Relaxed structures: Mg2HgZn2Se5

In Mg2HgZn2Se5, every Mg atom was replaced by Be, Cd, Sn or Pb. Each began in the structure of Mg2HgZn2Se5, and the atoms and the lattice relaxed within its symmetry.

Mg2HgZn2Se5 (R3m), relaxed in r2SCAN (VASP):
{"group": "R3m", "cell": {"a": 4.145, "c": 51.214}, "sites": [["Hg", "3a", 0, 0, 0.9965], ["Mg", "3a", 0, 0, 0.4017], ["Mg", "3a", 0, 0, 0.8026], ["Se", "3a", 0, 0, 0.1531], ["Se", "3a", 0, 0, 0.3517], ["Se", "3a", 0, 0, 0.5491], ["Se", "3a", 0, 0, 0.7525], ["Se", "3a", 0, 0, 0.9449], ["Zn", "3a", 0, 0, 0.201], ["Zn", "3a", 0, 0, 0.5971]]}

Mg2HgZn2Se5 (R3m), relaxed in PBEsol (VASP):
{"group": "R3m", "cell": {"a": 4.131, "c": 51.038}, "sites": [["Hg", "3a", 0, 0, 0.9963], ["Mg", "3a", 0, 0, 0.4013], ["Mg", "3a", 0, 0, 0.8027], ["Se", "3a", 0, 0, 0.1535], ["Se", "3a", 0, 0, 0.3511], ["Se", "3a", 0, 0, 0.5493], ["Se", "3a", 0, 0, 0.7524], ["Se", "3a", 0, 0, 0.9448], ["Zn", "3a", 0, 0, 0.2014], ["Zn", "3a", 0, 0, 0.5972]]}

Be2HgZn2Se5 (R3m), relaxed in PBEsol (VASP):
{"group": "R3m", "cell": {"a": 3.899, "c": 48.673}, "sites": [["Be", "3a", 0, 0, 0.4059], ["Be", "3a", 0, 0, 0.7983], ["Hg", "3a", 0, 0, 0.0009], ["Se", "3a", 0, 0, 0.1452], ["Se", "3a", 0, 0, 0.3609], ["Se", "3a", 0, 0, 0.5467], ["Se", "3a", 0, 0, 0.7528], ["Se", "3a", 0, 0, 0.9478], ["Zn", "3a", 0, 0, 0.1951], ["Zn", "3a", 0, 0, 0.5965]]}

Cd2HgZn2Se5 (R3m), relaxed in r2SCAN (VASP):
{"group": "R3m", "cell": {"a": 4.198, "c": 52.078}, "sites": [["Cd", "3a", 0, 0, 0.1968], ["Cd", "3a", 0, 0, 0.6002], ["Hg", "3a", 0, 0, 0.0048], ["Se", "3a", 0, 0, 0.0557], ["Se", "3a", 0, 0, 0.2474], ["Se", "3a", 0, 0, 0.45], ["Se", "3a", 0, 0, 0.6509], ["Se", "3a", 0, 0, 0.8442], ["Zn", "3a", 0, 0, 0.4028], ["Zn", "3a", 0, 0, 0.7972]]}

Cd2HgZn2Se5 (R3m), relaxed in PBEsol (VASP):
{"group": "R3m", "cell": {"a": 4.173, "c": 51.668}, "sites": [["Cd", "3a", 0, 0, 0.1968], ["Cd", "3a", 0, 0, 0.6002], ["Hg", "3a", 0, 0, 0.0046], ["Se", "3a", 0, 0, 0.0556], ["Se", "3a", 0, 0, 0.2475], ["Se", "3a", 0, 0, 0.4501], ["Se", "3a", 0, 0, 0.6509], ["Se", "3a", 0, 0, 0.8443], ["Zn", "3a", 0, 0, 0.4027], ["Zn", "3a", 0, 0, 0.7972]]}

Sn2HgZn2Se5 (R3m), unstable to distortion according to a learned potential, relaxed in PBEsol (VASP):
{"group": "R3m", "cell": {"a": 4.058, "c": 58.928}, "sites": [["Hg", "3a", 0, 0, 0.0124], ["Se", "3a", 0, 0, 0.058], ["Se", "3a", 0, 0, 0.2463], ["Se", "3a", 0, 0, 0.446], ["Se", "3a", 0, 0, 0.6596], ["Se", "3a", 0, 0, 0.8339], ["Sn", "3a", 0, 0, 0.1932], ["Sn", "3a", 0, 0, 0.6057], ["Zn", "3a", 0, 0, 0.4035], ["Zn", "3a", 0, 0, 0.7913]]}

Pb2HgZn2Se5 (R3m), unstable to distortion according to a learned potential, relaxed in PBEsol (VASP):
{"group": "R3m", "cell": {"a": 4.14, "c": 58.267}, "sites": [["Hg", "3a", 0, 0, 0.988], ["Pb", "3a", 0, 0, 0.3934], ["Pb", "3a", 0, 0, 0.8067], ["Se", "3a", 0, 0, 0.1665], ["Se", "3a", 0, 0, 0.3396], ["Se", "3a", 0, 0, 0.554], ["Se", "3a", 0, 0, 0.7535], ["Se", "3a", 0, 0, 0.9418], ["Zn", "3a", 0, 0, 0.2094], ["Zn", "3a", 0, 0, 0.597]]}

Cd2HgZn2Se5 (R3m), held on the lattice of Mg2HgZn2Se5, relaxed in r2SCAN (VASP):
{"group": "R3m", "cell": {"a": 4.145, "c": 51.218}, "sites": [["Cd", "3a", 0, 0, 0.1967], ["Cd", "3a", 0, 0, 0.6003], ["Hg", "3a", 0, 0, 0.0051], ["Se", "3a", 0, 0, 0.0561], ["Se", "3a", 0, 0, 0.2474], ["Se", "3a", 0, 0, 0.4501], ["Se", "3a", 0, 0, 0.651], ["Se", "3a", 0, 0, 0.844], ["Zn", "3a", 0, 0, 0.4027], ["Zn", "3a", 0, 0, 0.7968]]}

Cd2HgZn2Se5 (R3m), held on the lattice of Mg2HgZn2Se5, relaxed in PBEsol (VASP):
{"group": "R3m", "cell": {"a": 4.131, "c": 51.038}, "sites": [["Cd", "3a", 0, 0, 0.1968], ["Cd", "3a", 0, 0, 0.6002], ["Hg", "3a", 0, 0, 0.0048], ["Se", "3a", 0, 0, 0.0559], ["Se", "3a", 0, 0, 0.2475], ["Se", "3a", 0, 0, 0.4501], ["Se", "3a", 0, 0, 0.6509], ["Se", "3a", 0, 0, 0.8442], ["Zn", "3a", 0, 0, 0.4026], ["Zn", "3a", 0, 0, 0.797]]}
